Relaxed structures: Mg2CdZnO4

In Mg2CdZnO4, one Zn atom in 4 was replaced by Al, Cu or Sb. All runs used one cell of 32 atoms, in which the atoms and the lattice relaxed.

Sb substituting for Zn in Mg2CdZnO4 (P4mm), 1 in 4, relaxed in PBE (VASP):
{"group": "I4mm", "cell": {"a": 6.217, "c": 19.61}, "sites": [["Cd", "8c", 0.2492, 0.2492, 0.8718], ["Mg", "2a", 0, 0, 0.2493], ["Mg", "2a", 0, 0, 0.742], ["Mg", "4b", 0, 0.5, 0.2427], ["Mg", "8c", 0.2456, 0.2456, 0.6322], ["O", "2a", 0, 0, 0.1135], ["O", "2a", 0, 0, 0.355], ["O", "2a", 0, 0, 0.631], ["O", "2a", 0, 0, 0.8459], ["O", "4b", 0, 0.5, 0.1292], ["O", "4b", 0, 0.5, 0.3499], ["O", "8c", 0.2425, 0.2425, 0.5208], ["O", "8c", 0.2452, 0.2452, 0.2344], ["Sb", "2a", 0, 0, 0.0083], ["Zn", "2a", 0, 0, 0.5236], ["Zn", "4b", 0, 0.5, 0.0252]]}
